Relaxed structures: ZnTiO3

A uniaxial stress strained ZnTiO3 along [1-100]. Positive strain is tensile. The atoms and the rest of the lattice relaxed, so that the only stress is the imposed one.

ZnTiO3 (R3c), -1.6% uniaxial strain along [1-100], relaxed in r2SCAN:
{"group": "Cc", "cell": {"a": 8.663, "b": 5.116, "c": 5.444, "beta": 122.23}, "sites": [["O", "4a", 0.1163, 0.0576, 0.6478], ["O", "4a", 0.2942, 0.3783, 0.1507], ["O", "4a", 0.4878, 0.0721, 0.6511], ["Ti", "4a", 0.0312, 0.2517, 0.8378], ["Zn", "4a", 0.2484, 0.2528, 0.4964]]}

ZnTiO3 (R3c), -1.6% uniaxial strain along [1-100], relaxed in PBEsol:
{"group": "Cc", "cell": {"a": 8.643, "b": 5.104, "c": 5.43, "beta": 122.21}, "sites": [["O", "4a", 0.1157, 0.0571, 0.6468], ["O", "4a", 0.294, 0.3779, 0.1502], ["O", "4a", 0.4877, 0.0719, 0.6503], ["Ti", "4a", 0.0317, 0.2517, 0.839], ["Zn", "4a", 0.2487, 0.253, 0.4974]]}

ZnTiO3 (R3c), -0.8% uniaxial strain along [1-100], relaxed in r2SCAN:
{"group": "Cc", "cell": {"a": 8.733, "b": 5.1, "c": 5.443, "beta": 122.44}, "sites": [["O", "4a", 0.1165, 0.0573, 0.6485], ["O", "4a", 0.2944, 0.3784, 0.1501], ["O", "4a", 0.4879, 0.072, 0.6503], ["Ti", "4a", 0.0302, 0.2509, 0.8374], ["Zn", "4a", 0.2489, 0.2515, 0.4974]]}

ZnTiO3 (R3c), -0.8% uniaxial strain along [1-100], relaxed in PBEsol:
{"group": "Cc", "cell": {"a": 8.713, "b": 5.088, "c": 5.429, "beta": 122.43}, "sites": [["O", "4a", 0.116, 0.0569, 0.6477], ["O", "4a", 0.2942, 0.378, 0.1494], ["O", "4a", 0.4879, 0.072, 0.6495], ["Ti", "4a", 0.0306, 0.2509, 0.8387], ["Zn", "4a", 0.2492, 0.2515, 0.4983]]}

ZnTiO3 (R3c), +0.8% uniaxial strain along [1-100], relaxed in r2SCAN:
{"group": "Cc", "cell": {"a": 8.874, "b": 5.066, "c": 5.442, "beta": 122.8}, "sites": [["O", "4a", 0.1171, 0.0562, 0.6506], ["O", "4a", 0.2952, 0.3793, 0.1489], ["O", "4a", 0.488, 0.0718, 0.6485], ["Ti", "4a", 0.0278, 0.2491, 0.8367], ["Zn", "4a", 0.2498, 0.2484, 0.499]]}

ZnTiO3 (R3c), +0.8% uniaxial strain along [1-100], relaxed in PBEsol:
{"group": "Cc", "cell": {"a": 8.853, "b": 5.054, "c": 5.429, "beta": 122.82}, "sites": [["O", "4a", 0.1167, 0.056, 0.65], ["O", "4a", 0.2948, 0.3789, 0.148], ["O", "4a", 0.488, 0.0717, 0.6478], ["Ti", "4a", 0.0282, 0.2491, 0.838], ["Zn", "4a", 0.2502, 0.2484, 0.5]]}

ZnTiO3 (R3c), +1.6% uniaxial strain along [1-100], relaxed in r2SCAN:
{"group": "Cc", "cell": {"a": 8.945, "b": 5.048, "c": 5.441, "beta": 122.95}, "sites": [["O", "4a", 0.1175, 0.0554, 0.6518], ["O", "4a", 0.2957, 0.3801, 0.1483], ["O", "4a", 0.488, 0.0715, 0.6475], ["Ti", "4a", 0.0265, 0.2481, 0.8363], ["Zn", "4a", 0.2502, 0.2467, 0.4997]]}

ZnTiO3 (R3c), +1.6% uniaxial strain along [1-100], relaxed in PBEsol:
{"group": "Cc", "cell": {"a": 8.924, "b": 5.036, "c": 5.429, "beta": 122.98}, "sites": [["O", "4a", 0.1172, 0.0552, 0.6514], ["O", "4a", 0.2953, 0.3797, 0.1473], ["O", "4a", 0.488, 0.0714, 0.6467], ["Ti", "4a", 0.0268, 0.2481, 0.8376], ["Zn", "4a", 0.2506, 0.2465, 0.5008]]}

ZnTiO3 (R3c), +1.6% uniaxial strain along [1-100], other dimensions held, relaxed in r2SCAN:
{"group": "Cc", "cell": {"a": 8.945, "b": 5.083, "c": 5.468, "beta": 123.04}, "sites": [["O", "4a", 0.1171, 0.056, 0.6517], ["O", "4a", 0.2958, 0.3796, 0.149], ["O", "4a", 0.488, 0.071, 0.6484], ["Ti", "4a", 0.0272, 0.2487, 0.8354], ["Zn", "4a", 0.2498, 0.2477, 0.4991]]}

ZnTiO3 (R3c), +1.6% uniaxial strain along [1-100], other dimensions held, relaxed in PBEsol:
{"group": "Cc", "cell": {"a": 8.924, "b": 5.071, "c": 5.455, "beta": 123.05}, "sites": [["O", "4a", 0.1168, 0.0557, 0.6512], ["O", "4a", 0.2955, 0.3792, 0.1481], ["O", "4a", 0.488, 0.0709, 0.6476], ["Ti", "4a", 0.0275, 0.2487, 0.8367], ["Zn", "4a", 0.2501, 0.2475, 0.5001]]}
